Ga4AlAsN6 (R3)

This crystal was derived from Ga4AlBN6 (R3; itself made from GaN by substitution) by replacing B by As.

Structure relaxed by r2SCAN in the program VASP. Also run on that structure: the hybrid HSE06 (VASP). Relaxed separately: PBEsol (VASP).

Computing times, on virtual CPUs of a shared Intel Xeon server
Method | k-points | One run
r2SCAN (VASP) | 5×5×5 | 5.8 min on 1 CPU
PBEsol (VASP) | 5×5×5 | 2.3 min on 1 CPU
r2SCAN+rVV10 (VASP) | 5×5×5 | 4.7 min on 2 CPUs
HLE17 (VASP) | 5×5×5 | 6.2 min on 1 CPU
DD-RSH-CAM (VASP) | 3×3×3 | 3.3 min on 12 CPUs
HSE06 (VASP) | 3×3×3 | 3.3 min on 12 CPUs
RPA@r2SCAN (VASP) | n/a | 45 min on 16 CPUs
One run is the wall time to compute the 12-atom cell from scratch, at fixed geometry with those k-points, plus any analysis of its bands, orbitals and charges, which differs between methods. One run of DD-RSH-CAM (VASP) leaves out the run for its permittivity. Semilocal runs correct the energies, forces and stresses of HSE06 (VASP) for a coarse k-mesh, and a single run's time leaves them out. The RPA's time for a cell covers about twenty starts of its program, on the primitive cell and several k-meshes, which count as one run.

A machine-learned potential finds that this structure, once disturbed, distorts and gains at least 18 meV per atom. The HSE06 k-mesh is coarse, which can put its gap about 0.05 eV off.

data_Ga4AlAsN6
_symmetry_space_group_name_H-M 'R3'
_symmetry_Int_Tables_number 146
_cell_length_a 5.674
_cell_length_b 5.674
_cell_length_c 15.27
_cell_angle_alpha 90
_cell_angle_beta 90
_cell_angle_gamma 120
loop_
_atom_site_label
_atom_site_fract_x
_atom_site_fract_y
_atom_site_fract_z
As1 0 0 0.1596
N1 0 0 0.6261
N2 0.6256 0.0074 0.1265
N3 0 0 0.2882
N4 0 0 0.9611
Al1 0 0 0.8351
Ga1 0 0 0.4998
Ga2 0.6655 0.0051 0.0002

Band gap (eV): r2SCAN gives 1.01, HSE06 gives 1.63, PBEsol gives 0.71
Formation energy (eV/atom): r2SCAN gives −0.485, PBEsol gives −0.454
Volume per atom (Å³): r2SCAN gives 11.83, PBEsol gives 11.77
Mean static permittivity: PBEsol gives 19.8
Harmonic-mean electron mass (m_e): r2SCAN gives 0.306, HSE06 gives 0.302, PBEsol gives 0.302
Harmonic-mean hole mass (m_e): r2SCAN gives 1.42, HSE06 gives 1.38, PBEsol gives 1.34

In r2SCAN the gap is indirect; the valence edge is mainly N p; the conduction edge is mainly Ga s and N s.

At 0 K, r2SCAN finds it unstable against strain, though PBEsol finds no imaginary vibration at the zone centre. The RPA's numerical error is about 5 meV per atom in a crystal with a clear gap and 15 in one without, or at times three times that, so it doesn't resolve smaller differences. In RPA@r2SCAN (VASP), at the r2SCAN geometry, this crystal's formation energy from the elements is −0.419 eV/atom.